Relaxed structures: Pt3Al

In Pt3Al, one Pt atom in 24 (site 3 of 3) was replaced by Na, Sc or Ta. All runs used one cell of 32 atoms, in which the atoms and the lattice relaxed.

Pt3Al (P4/mbm), relaxed in r2SCAN+D3(BJ):
{"group": "P4/mbm", "cell": {"a": 5.447, "c": 7.84}, "sites": [["Al", "4f", 0, 0.5, 0.2632], ["Pt", "4e", 0, 0, 0.246], ["Pt", "4g", 0.1903, 0.6903, 0], ["Pt", "4h", 0.2363, 0.2637, 0.5]]}

Pt3Al (P4/mbm), relaxed in HISS:
{"group": "P4/mbm", "cell": {"a": 5.451, "c": 7.799}, "sites": [["Al", "4f", 0, 0.5, 0.2609], ["Pt", "4e", 0, 0, 0.2466], ["Pt", "4g", 0.1945, 0.6945, 0], ["Pt", "4h", 0.2366, 0.2634, 0.5]]}
